Relaxed structures: RbCaCl3

Films of RbCaCl3 with (101) faces were cut to different thicknesses. Each has the bulk's composition, and bare surfaces. Indices refer to the conventional cell of the ordered crystal (P4/mbm). The in-plane lattice was held at the bulk's, and all atoms relaxed.

The (101) surface of RbCaCl3 (P4/mbm), 4.4 Å film, relaxed in HSE06 (VASP):
10
Lattice="7.4974 0 0 0 9.2827 0 0 0 16.7985" pbc="T T F"
Cl 1.93 4.087 6.645
Rb 0.65 1.093 6.866
Cl 5.827 3.38 7.01
Cl 6.614 7.67 7.543
Ca 7.471 5.252 8.14
Ca 3.722 3.794 8.659
Cl 2.866 1.376 9.255
Cl 2.079 5.666 9.789
Rb 4.398 7.953 9.932
Cl 5.678 4.959 10.154

The (101) surface of RbCaCl3 (P4/mbm), 4.4 Å film, relaxed in PBEsol (GPAW):
10
Lattice="7.3571 0 0 0 9.1267 0 0 0 16.7985" pbc="T T F"
Cl 1.91 4.019 6.647
Rb 0.653 1.071 6.874
Cl 5.72 3.304 7.015
Cl 6.456 7.55 7.541
Ca 7.333 5.165 8.134
Ca 3.654 3.729 8.665
Cl 2.777 1.344 9.257
Cl 2.041 5.59 9.783
Rb 4.331 7.824 9.925
Cl 5.588 4.875 10.151

The (101) surface of RbCaCl3 (P4/mbm), 4.4 Å film, relaxed in r2SCAN (VASP):
10
Lattice="7.4406 0 0 0 9.2254 0 0 0 16.7985" pbc="T T F"
Cl 1.928 4.072 6.628
Rb 0.671 1.07 6.827
Cl 5.78 3.333 7.009
Cl 6.531 7.617 7.537
Ca 7.412 5.21 8.136
Ca 3.692 3.78 8.662
Cl 2.81 1.374 9.262
Cl 2.06 5.658 9.789
Rb 4.392 7.921 9.971
Cl 5.648 4.919 10.17

The (101) surface of RbCaCl3 (P4/mbm), 6.5 Å film, relaxed in HSE06 (VASP):
15
Lattice="7.4974 0 0 0 9.2827 0 0 0 18.9755" pbc="T T F"
Rb 3.813 0.056 6.474
Cl 5.076 2.905 6.533
Cl 1.256 4.117 7.908
Cl 4.994 6.611 8.12
Cl 1.547 8.014 8.427
Ca 3.891 4.077 8.564
Rb 0 1.389 9.488
Cl 3.749 1.389 9.488
Ca 0 6.031 9.488
Ca 3.607 7.984 10.411
Cl 5.95 4.048 10.548
Cl 2.503 5.451 10.855
Cl 6.242 7.944 11.068
Cl 2.421 9.157 12.442
Rb 3.685 2.723 12.502

The (101) surface of RbCaCl3 (P4/mbm), 6.5 Å film, relaxed in PBEsol (GPAW):
15
Lattice="7.3571 0 0 0 9.1267 0 0 0 18.9755" pbc="T T F"
Rb 3.757 0.075 6.528
Cl 5.051 2.863 6.607
Cl 1.216 4.031 7.913
Cl 4.907 6.521 8.137
Cl 1.527 7.877 8.414
Ca 3.816 4.016 8.59
Rb 0 1.366 9.488
Cl 3.679 1.366 9.488
Ca 0 5.93 9.488
Ca 3.541 7.843 10.386
Cl 5.83 3.982 10.562
Cl 2.45 5.338 10.838
Cl 6.141 7.828 11.062
Rb 3.6 2.658 12.447
Cl 2.307 8.997 12.369

The (101) surface of RbCaCl3 (P4/mbm), 6.5 Å film, relaxed in r2SCAN (VASP):
15
Lattice="7.4406 0 0 0 9.2254 0 0 0 18.9755" pbc="T T F"
Rb 3.792 0.082 6.481
Cl 5.133 2.9 6.599
Cl 1.246 4.087 7.891
Cl 4.959 6.589 8.123
Cl 1.534 7.959 8.401
Ca 3.866 4.058 8.592
Rb 0 1.381 9.488
Cl 3.72 1.381 9.488
Ca 0 5.994 9.488
Ca 3.575 7.929 10.384
Cl 5.907 4.028 10.574
Cl 2.482 5.398 10.852
Cl 6.194 7.901 11.084
Cl 2.307 9.087 12.376
Rb 3.649 2.68 12.494

The (101) surface of RbCaCl3 (P4/mbm), 8.7 Å film, relaxed in HSE06 (VASP):
20
Lattice="7.4974 0 0 0 9.2827 0 0 0 21.1525" pbc="T T F"
Cl 5.134 1.456 6.415
Cl 0.717 7.983 7.371
Rb 3.921 8.041 7.624
Ca 3.783 3.161 7.739
Cl 1.361 4.137 7.709
Cl 5.289 5.207 8.267
Rb 7.428 1.393 8.904
Ca 0.193 6.168 9.2
Cl 3.522 1.606 9.887
Cl 6.139 8.097 10.517
Cl 2.39 6.98 10.635
Cl 7.271 4.189 11.265
Ca 3.941 8.909 11.952
Rb 3.679 4.402 12.248
Cl 1.54 0.588 12.886
Cl 5.11 1.658 13.444
Ca 0.034 2.634 13.413
Rb 0.173 7.036 13.529
Cl 4.466 7.094 13.781
Cl 1.385 4.338 14.738

The (101) surface of RbCaCl3 (P4/mbm), 8.7 Å film, relaxed in PBEsol (GPAW):
20
Lattice="7.3571 0 0 0 9.1267 0 0 0 21.1525" pbc="T T F"
Cl 5.122 1.408 6.466
Cl 0.692 7.884 7.424
Ca 3.699 3.076 7.718
Cl 1.289 4.046 7.716
Rb 3.867 7.924 7.732
Cl 5.128 5.092 8.426
Rb 7.287 1.385 9.044
Ca 0.189 6.058 9.208
Cl 3.491 1.559 9.867
Cl 6.022 7.939 10.532
Cl 2.343 6.885 10.621
Cl 7.169 4.138 11.286
Ca 3.867 8.766 11.944
Rb 3.609 4.312 12.109
Cl 1.449 0.605 12.727
Cl 4.968 1.651 13.436
Ca 0.021 2.621 13.435
Rb 0.188 6.9 13.421
Cl 4.37 6.94 13.728
Cl 1.444 4.289 14.687

The (101) surface of RbCaCl3 (P4/mbm), 8.7 Å film, relaxed in r2SCAN (VASP):
20
Lattice="7.4406 0 0 0 9.2254 0 0 0 21.1525" pbc="T T F"
Cl 5.209 1.424 6.434
Cl 0.674 7.961 7.395
Ca 3.745 3.092 7.677
Cl 1.322 4.09 7.729
Rb 3.916 7.992 7.69
Cl 5.174 5.118 8.44
Rb 7.379 1.394 9.085
Ca 0.176 6.121 9.202
Cl 3.535 1.558 9.842
Cl 6.074 8.005 10.544
Cl 2.353 6.979 10.608
Cl 7.255 4.2 11.31
Ca 3.896 8.863 11.951
Rb 3.659 4.365 12.067
Cl 1.454 0.64 12.713
Cl 5.042 1.669 13.423
Ca 0.024 2.666 13.476
Rb 0.196 6.992 13.462
Cl 4.394 7.023 13.758
Cl 1.489 4.335 14.719
